Relaxed structures: TiPtGe

In TiPtGe, one Ti atom in 8 was replaced by Se, Sr or Rh. All runs used one cell of 24 atoms, in which the atoms and the lattice relaxed.

Se substituting for Ti in TiPtGe (F-43m), 1 in 8, relaxed in r2SCAN:
{"group": "F-43m", "cell": {"a": 11.946}, "sites": [["Ge", "4c", 0.25, 0.25, 0.25], ["Ge", "4d", 0.25, 0.25, 0.75], ["Ge", "24f", 0, 0, 0.2559], ["Pt", "16e", 0.1258, 0.1258, 0.6258], ["Pt", "16e", 0.1275, 0.1275, 0.1275], ["Se", "4a", 0, 0, 0], ["Ti", "4b", 0, 0, 0.5], ["Ti", "24g", 0.0015, 0.25, 0.75]]}

Se substituting for Ti in TiPtGe (F-43m), 1 in 8, relaxed in PBEsol:
{"group": "F-43m", "cell": {"a": 11.887}, "sites": [["Ge", "4c", 0.25, 0.25, 0.25], ["Ge", "4d", 0.25, 0.25, 0.75], ["Ge", "24f", 0, 0, 0.2556], ["Pt", "16e", 0.1258, 0.1258, 0.6258], ["Pt", "16e", 0.1271, 0.1271, 0.1271], ["Se", "4a", 0, 0, 0], ["Ti", "4b", 0, 0, 0.5], ["Ti", "24g", 0.0014, 0.25, 0.75]]}

Sr substituting for Ti in TiPtGe (F-43m), 1 in 8, relaxed in r2SCAN:
{"group": "F-43m", "cell": {"a": 12.067}, "sites": [["Ge", "4c", 0.25, 0.25, 0.25], ["Ge", "4d", 0.25, 0.25, 0.75], ["Ge", "24f", 0, 0, 0.2572], ["Pt", "16e", 0.1255, 0.1255, 0.6255], ["Pt", "16e", 0.1335, 0.1335, 0.1335], ["Sr", "4a", 0, 0, 0], ["Ti", "4b", 0, 0, 0.5], ["Ti", "24g", 0.0022, 0.25, 0.75]]}

Sr substituting for Ti in TiPtGe (F-43m), 1 in 8, relaxed in PBEsol:
{"group": "F-43m", "cell": {"a": 12.003}, "sites": [["Ge", "4c", 0.25, 0.25, 0.25], ["Ge", "4d", 0.25, 0.25, 0.75], ["Ge", "24f", 0, 0, 0.2567], ["Pt", "16e", 0.1255, 0.1255, 0.6255], ["Pt", "16e", 0.133, 0.133, 0.133], ["Sr", "4a", 0, 0, 0], ["Ti", "4b", 0, 0, 0.5], ["Ti", "24g", 0.0024, 0.25, 0.75]]}

Rh substituting for Ti in TiPtGe (F-43m), 1 in 8, spin-polarized, relaxed in r2SCAN:
{"group": "F-43m", "cell": {"a": 11.904}, "sites": [["Ge", "4c", 0.25, 0.25, 0.25], ["Ge", "4d", 0.25, 0.25, 0.75], ["Ge", "24f", 0, 0, 0.2516], ["Pt", "16e", 0.1253, 0.1253, 0.6253], ["Pt", "16e", 0.1257, 0.1257, 0.1257], ["Rh", "4a", 0, 0, 0], ["Ti", "4b", 0, 0, 0.5], ["Ti", "24g", 0.0017, 0.25, 0.75]]}

Rh substituting for Ti in TiPtGe (F-43m), 1 in 8, spin-polarized, relaxed in PBEsol:
{"group": "F-43m", "cell": {"a": 11.844}, "sites": [["Ge", "4c", 0.25, 0.25, 0.25], ["Ge", "4d", 0.25, 0.25, 0.75], ["Ge", "24f", 0, 0, 0.2514], ["Pt", "16e", 0.1253, 0.1253, 0.6253], ["Pt", "16e", 0.1255, 0.1255, 0.1255], ["Rh", "4a", 0, 0, 0], ["Ti", "4b", 0, 0, 0.5], ["Ti", "24g", 0.0016, 0.25, 0.75]]}
